Relaxed structures: BaPtSb

Films of BaPtSb with (11-20) faces were cut to different thicknesses. Each has the bulk's composition, and bare surfaces. Indices refer to the conventional cell of the ordered crystal (P-6m2). The in-plane lattice was held at the bulk's, and all atoms relaxed.

BaPtSb (P-6m2), relaxed in PBE (GPAW):
{"group": "P-6m2", "cell": {"a": 4.6, "c": 4.973}, "sites": [["Ba", "1a", 0, 0, 0], ["Pt", "1d", "1/3", "2/3", 0.5], ["Sb", "1f", "2/3", "1/3", 0.5]]}

The (11-20) surface of BaPtSb (P-6m2), 4.6 Å film, relaxed in PBE (GPAW):
6
Lattice="4.9748 0 0 0 7.9661 0 0 0 15.2997" pbc="T T F"
Sb 2.487 7.303 5.976
Ba 0 3.319 6.645
Pt 2.487 5.311 7.649
Pt 2.487 1.328 7.65
Ba 0 7.302 8.654
Sb 2.487 3.32 9.323

The (11-20) surface of BaPtSb (P-6m2), 6.9 Å film, relaxed in PBE (GPAW):
9
Lattice="4.9748 0 0 0 7.9661 0 0 0 17.5994" pbc="T T F"
Ba 0 3.803 6.425
Sb 2.487 6.618 6.389
Pt 2.487 1.243 6.842
Ba 0 0.02 8.8
Sb 2.487 2.944 8.8
Pt 2.487 5.573 8.8
Pt 2.487 1.243 10.758
Ba 0 3.803 11.175
Sb 2.487 6.618 11.21

The (11-20) surface of BaPtSb (P-6m2), 9.2 Å film, relaxed in PBE (GPAW):
12
Lattice="4.9748 0 0 0 7.9661 0 0 0 19.8991" pbc="T T F"
Sb 2.487 6.652 6.248
Ba 0 3.862 6.623
Pt 2.487 1.221 6.928
Ba 0 0 8.628
Pt 2.487 5.414 8.564
Sb 2.487 2.766 9.016
Sb 2.487 6.749 10.883
Pt 2.487 1.431 11.335
Ba 0 3.983 11.271
Pt 2.487 5.204 12.971
Ba 0 7.845 13.276
Sb 2.487 2.669 13.651

The (11-20) surface of BaPtSb (P-6m2), 11.5 Å film, relaxed in PBE (GPAW):
15
Lattice="4.9748 0 0 0 7.9661 0 0 0 22.1988" pbc="T T F"
Sb 2.487 6.622 6.259
Ba 0 3.81 6.524
Pt 2.487 1.189 6.925
Pt 2.487 5.456 8.611
Ba 0 7.951 8.734
Sb 2.487 2.823 8.931
Pt 2.487 1.313 11.099
Ba 0 4.079 11.099
Sb 2.487 6.62 11.099
Sb 2.487 2.823 13.267
Ba 0 7.951 13.465
Pt 2.487 5.456 13.588
Pt 2.487 1.189 15.274
Ba 0 3.81 15.674
Sb 2.487 6.622 15.94
